Relaxed structures: Pb2TiSnO6

Biaxial strain was applied to Pb2TiSnO6 in the (001) plane. Positive strain is tensile. Indices refer to the conventional cell of the ordered crystal (I4mm). The atoms and the rest of the lattice relaxed, so that the only stress is the imposed one.

Pb2TiSnO6 (I4mm), relaxed in revPBE (SIESTA):
{"group": "I4mm", "cell": {"a": 5.534, "c": 10.19}, "sites": [["O", "2a", 0, 0, 0.0047], ["O", "2a", 0, 0, 0.4653], ["O", "8c", 0.2465, 0.2465, 0.2384], ["Pb", "4b", 0, 0.5, 0.0808], ["Sn", "2a", 0, 0, 0.8099], ["Ti", "2a", 0, 0, 0.2952]]}

Pb2TiSnO6 (I4mm), +0.5% biaxial strain in the (001) plane, relaxed in PBE (VASP):
{"group": "I4mm", "cell": {"a": 5.513, "c": 9.807}, "sites": [["O", "2a", 0, 0, 0.0076], ["O", "2a", 0, 0, 0.4696], ["O", "8c", 0.2479, 0.2479, 0.239], ["Pb", "4b", 0, 0.5, 0.0783], ["Sn", "2a", 0, 0, 0.8077], ["Ti", "2a", 0, 0, 0.2927]]}

Pb2TiSnO6 (I4mm), +0.5% biaxial strain in the (001) plane, relaxed in revPBE (SIESTA):
{"group": "I4mm", "cell": {"a": 5.562, "c": 10.111}, "sites": [["O", "2a", 0, 0, 0.0057], ["O", "2a", 0, 0, 0.4655], ["O", "8c", 0.2467, 0.2467, 0.2385], ["Pb", "4b", 0, 0.5, 0.0806], ["Sn", "2a", 0, 0, 0.8094], ["Ti", "2a", 0, 0, 0.2943]]}

Pb2TiSnO6 (I4mm), +1% biaxial strain in the (001) plane, relaxed in PBE (VASP):
{"group": "I4mm", "cell": {"a": 5.541, "c": 9.704}, "sites": [["O", "2a", 0, 0, 0.0092], ["O", "2a", 0, 0, 0.4701], ["O", "8c", 0.2481, 0.2481, 0.2392], ["Pb", "4b", 0, 0.5, 0.0777], ["Sn", "2a", 0, 0, 0.8071], ["Ti", "2a", 0, 0, 0.2915]]}

Pb2TiSnO6 (I4mm), +1% biaxial strain in the (001) plane, relaxed in revPBE (SIESTA):
{"group": "I4mm", "cell": {"a": 5.59, "c": 10.033}, "sites": [["O", "2a", 0, 0, 0.0068], ["O", "2a", 0, 0, 0.4657], ["O", "8c", 0.2469, 0.2469, 0.2386], ["Pb", "4b", 0, 0.5, 0.0804], ["Sn", "2a", 0, 0, 0.809], ["Ti", "2a", 0, 0, 0.2933]]}

Pb2TiSnO6 (I4mm), +1.5% biaxial strain in the (001) plane, relaxed in PBE (VASP):
{"group": "I4mm", "cell": {"a": 5.568, "c": 9.59}, "sites": [["O", "2a", 0, 0, 0.011], ["O", "2a", 0, 0, 0.4709], ["O", "8c", 0.2482, 0.2482, 0.2395], ["Pb", "4b", 0, 0.5, 0.0769], ["Sn", "2a", 0, 0, 0.8064], ["Ti", "2a", 0, 0, 0.2902]]}

Pb2TiSnO6 (I4mm), +1.5% biaxial strain in the (001) plane, relaxed in revPBE (SIESTA):
{"group": "I4mm", "cell": {"a": 5.617, "c": 9.942}, "sites": [["O", "2a", 0, 0, 0.0082], ["O", "2a", 0, 0, 0.4661], ["O", "8c", 0.247, 0.247, 0.2388], ["Pb", "4b", 0, 0.5, 0.0799], ["Sn", "2a", 0, 0, 0.8085], ["Ti", "2a", 0, 0, 0.2923]]}

Pb2TiSnO6 (I4mm), +1.5% biaxial strain in the (001) plane, other dimensions held, relaxed in PBE (VASP):
{"group": "I4mm", "cell": {"a": 5.568, "c": 9.904}, "sites": [["O", "2a", 0, 0, 0.0058], ["O", "2a", 0, 0, 0.4659], ["O", "8c", 0.2483, 0.2483, 0.2389], ["Pb", "4b", 0, 0.5, 0.0818], ["Sn", "2a", 0, 0, 0.8078], ["Ti", "2a", 0, 0, 0.2917]]}

Pb2TiSnO6 (I4mm), +1.5% biaxial strain in the (001) plane, other dimensions held, relaxed in revPBE (SIESTA):
{"group": "I4mm", "cell": {"a": 5.617, "c": 10.189}, "sites": [["O", "2a", 0, 0, 0.0043], ["O", "2a", 0, 0, 0.4622], ["O", "8c", 0.2471, 0.2471, 0.2384], ["Pb", "4b", 0, 0.5, 0.0838], ["Sn", "2a", 0, 0, 0.8094], ["Ti", "2a", 0, 0, 0.2932]]}
